Tetragonal Sr2PdH4 from first principles

Sr2PdH4 was derived from Ca2PdH4 (I4/mmm) by replacing Ca by Sr.

We optimised the atoms and lattice with plane-wave r2SCAN in VASP, keeping the symmetry. We then ran the hybrid HSE06 (VASP) on the result.

Computing times, on virtual CPUs of a shared Intel Xeon server
Method | k-points | One run
r2SCAN (VASP) | 7×7×7 | not given
TPSS (Quantum ESPRESSO) | 7×7×7 | 2.7 min on 2 CPUs
LMBJ (VASP) | 7×7×7 | not given
r2SCAN0 (VASP) | 4×4×4 | not given
HSE06 (VASP) | 8×8×8 | not given
RPA@r2SCAN (VASP) | n/a | not given
One run is the wall time to compute the 7-atom cell from scratch, at fixed geometry with those k-points, plus any analysis of its bands, orbitals and charges, which differs between methods. HSE06 (VASP) takes its exact exchange from every second k-point along each axis. The RPA's time for a cell covers about twenty starts of its program, on the primitive cell and several k-meshes, which count as one run.

A mobility here is the drift mobility that phonons alone allow, with no impurities, defects or alloy disorder; a Hall mobility can be 0.6 to 2 times that. It is from the Boltzmann equation at the r2SCAN geometry, with bands fitted to a separate HSE06 run and spin–orbit coupling added. The phonons and couplings are PBEsol's, as the program for them takes no meta-GGA. The phonons are adjusted to match the speeds of sound and zone-centre vibrations of r2SCAN (VASP), and PBEsol's permittivity is lowered by a rule tuned to measured ones. In tests with r2SCAN the mobility was 0.7 to 1.2 times the highest measured one for the purest crystals (Si, Ge, GaAs and InP). Across 33 crystals this ratio was typically 1.3, as it was with PBEsol, and between 0.8 and 5 in four cases out of five. A change of under about 10% can be numerical.

The crystal is tetragonal (I4/mmm). Its primitive cell in JSON:
{"lattice_angstrom": [[0.0, -3.8165, 0.0], [-3.8165, 0.0, 0.0], [1.9083, -1.9083, -7.2022]], "species": ["H", "H", "H", "H", "Sr", "Sr", "Pd"], "fractional": [[0.75, 0.75, 0.5], [0.25, 0.25, 0.5], [0.1154, 0.8846, 0.7692], [0.8846, 0.1154, 0.2308], [0.3528, 0.6472, 0.2944], [0.6472, 0.3528, 0.7056], [0.0, 0.0, 0.0]]}

Method | Band gap (eV) | Formation energy (eV/atom) | Volume per atom (Å³) | Electron mobility at 300 K (mean over directions), in cm²/(V s)
r2SCAN | 1.08 | −0.630 | 14.99 | 47
HSE06 | 1.40 | n/a | n/a | n/a

In r2SCAN the gap is indirect; the valence edge is mainly Pd d. r2SCAN0 typically makes a semiconductor's gap 0.7 eV too wide. The hybrid r2SCAN0 in the program VASP disagrees on the band gap, giving 2.21 eV. Local-orbital LDA in the program SIESTA disagrees on the volume per atom, giving 13.76 Å³.

At 0 K, r2SCAN finds no imaginary vibration at the zone centre. The RPA's numerical error is about 5 meV per atom in a crystal with a clear gap and 15 in one without, or at times three times that, so it doesn't resolve smaller differences. In RPA@r2SCAN (VASP), at the r2SCAN geometry, this crystal's formation energy from the elements is −0.598 eV/atom.